Relaxed structures: GaAl3N4

One point defect at a time was put into GaAl3N4: Ga vacancy; Al-on-Ga antisite; O interstitial. The perfect cell has 32 atoms. Its lattice was held, and the atoms relaxed.

GaAl3N4 (Pm), relaxed in PBE (VASP):
{"group": "Pm", "cell": {"a": 5.082, "b": 3.15, "c": 5.454, "beta": 90.04}, "sites": [["Al", "1a", 0.0009, 0, 0.3315], ["Al", "1b", 0.0006, 0.5, 0.8351], ["Al", "1b", 0.5001, 0.5, 0.1673], ["Ga", "1a", 0.4994, 0, 0.6662], ["N", "1a", 0.1099, 0, 0.6663], ["N", "1a", 0.6237, 0, 0.3251], ["N", "1b", 0.1229, 0.5, 0.1672], ["N", "1b", 0.6259, 0.5, 0.8414]]}

A neutral Ga vacancy in GaAl3N4 (Pm), 32-atom cell, spin-polarized, relaxed in PBE (VASP):
31
Lattice="-5.0786 0 -5.4533 5.0859 0 -5.4538 5.0822 -6.2998 -0.0003" pbc="T T T"
N 0.634 -1.578 -9.999
N 3.176 -3.16 -9.133
Al 0.032 0 -9.111
N 0.565 -3.153 -7.28
Ga 2.526 -3.123 -7.293
N 5.648 -3.147 -7.28
Ga -2.514 0 -7.268
N 0.389 0 -7.264
Al 0.023 -4.738 -6.365
Al 5.105 -1.561 -6.365
N 3.182 -4.706 -6.319
Al 5.102 -4.707 -6.338
N -1.901 -1.593 -6.319
Al 0.019 -1.593 -6.337
N 3.234 -1.688 -6.249
N 0.63 -4.722 -4.545
Al 2.532 -4.701 -4.535
N 5.711 -4.718 -4.531
Al 7.612 -4.744 -4.528
Al -2.55 -1.598 -4.535
N 0.629 -1.582 -4.53
Al 2.53 -1.556 -4.527
N -1.86 0 -3.849
N 3.172 -3.14 -3.679
N 3.177 0 -3.678
Al 0.002 -3.156 -3.647
Al 5.084 -3.143 -3.647
Al 0.011 0 -3.636
Ga 2.523 -3.177 -1.84
N 0.575 0 -1.824
N 3.23 -4.612 -0.795

A neutral Al-on-Ga antisite in GaAl3N4 (Pm), 32-atom cell, relaxed in PBE (VASP):
32
Lattice="-5.0786 0 -5.4533 5.0859 0 -5.4538 5.0822 -6.2998 -0.0003" pbc="T T T"
N 0.628 -1.576 -9.999
N 3.174 -3.154 -9.139
Al 0.023 0 -9.092
N 0.559 -3.153 -7.273
Ga 2.544 -3.147 -7.273
N 5.641 -3.147 -7.273
Ga -2.54 0 -7.273
N 0.625 0 -7.274
Al 2.549 0 -7.275
Al -0.006 -4.728 -6.354
Al 5.102 -4.732 -6.356
Al 0.02 -1.568 -6.356
Al 5.076 -1.572 -6.355
N 3.193 -4.726 -6.316
N -1.889 -1.574 -6.316
N 3.163 -1.534 -6.343
N 0.625 -4.724 -4.546
Al 2.545 -4.729 -4.536
N 5.707 -4.729 -4.539
Al 7.628 -4.732 -4.549
Al -2.537 -1.571 -4.536
N 0.625 -1.57 -4.539
Al 2.546 -1.568 -4.549
N 3.17 -3.146 -3.685
N 3.182 0 -3.676
Al 5.088 -3.151 -3.648
Al 0.006 -3.149 -3.648
N -1.932 0 -3.632
Al -0.005 0 -3.64
Ga 2.54 -3.153 -1.819
N 0.559 0 -1.818
N 3.16 -4.766 -0.89

A neutral O interstitial in GaAl3N4 (Pm), 32-atom cell, relaxed in PBE (VASP):
33
Lattice="-5.0786 0 -5.4533 5.0859 0 -5.4538 5.0822 -6.2998 -0.0003" pbc="T T T"
N 0.54 -1.604 -10.021
Al 5.098 -6.299 -9.093
N 3.142 -3.124 -9.113
N 5.619 -3.15 -7.284
N 0.545 -3.136 -7.274
Ga 2.514 -3.122 -7.274
Ga 2.603 -6.288 -7.211
N 5.527 -6.288 -7.215
Ga 7.488 -6.269 -7.14
Al -0.02 -4.714 -6.378
Al 5.088 -1.558 -6.39
N 3.2 -1.542 -6.362
N 3.154 -4.679 -6.27
Al 5.049 -4.696 -6.311
N -1.939 -1.612 -6.313
Al -0.029 -1.589 -6.308
N 0.503 -4.678 -4.552
Al 2.393 -4.592 -4.562
N 0.796 -1.658 -4.585
Al 2.661 -1.6 -4.561
N 5.778 -4.696 -4.546
Al 7.684 -4.679 -4.539
Al -2.621 -1.588 -4.547
O -1.218 -0.493 -3.982
N 8.224 -6.287 -3.664
N 3.194 -3.159 -3.666
Al 0.442 -0.031 -3.663
N 2.588 -6.162 -3.589
Al 5.089 -3.171 -3.64
Al -0.033 -3.099 -3.645
N 5.704 -6.277 -1.798
Ga 2.506 -3.152 -1.836
N 3.169 -4.706 -0.868
